Relaxed structures: RuCu2

In RuCu2, every Cu atom was replaced by Co, Ni or Ag. Each began in the structure of RuCu2, and the atoms and the lattice relaxed within its symmetry.

RuCo2 (Fm-3m), spin-polarized, relaxed in PBE (VASP):
{"group": "Fm-3m", "cell": {"a": 5.538}, "sites": [["Co", "8c", 0.25, 0.25, 0.25], ["Ru", "4a", 0, 0, 0]]}

RuNi2 (Fm-3m), spin-polarized, unstable to distortion according to a learned potential, relaxed in PBE (VASP):
{"group": "Fm-3m", "cell": {"a": 5.627}, "sites": [["Ni", "8c", 0.25, 0.25, 0.25], ["Ru", "4a", 0, 0, 0]]}

RuAg2 (Fm-3m), spin-polarized, relaxed in PBE (VASP):
{"group": "Fm-3m", "cell": {"a": 6.23}, "sites": [["Ag", "8c", 0.25, 0.25, 0.25], ["Ru", "4a", 0, 0, 0]]}

RuAg2 (Fm-3m), held on the lattice of RuCu2, spin-polarized, relaxed in PBE (VASP):
{"group": "Fm-3m", "cell": {"a": 5.747}, "sites": [["Ag", "8c", 0.25, 0.25, 0.25], ["Ru", "4a", 0, 0, 0]]}
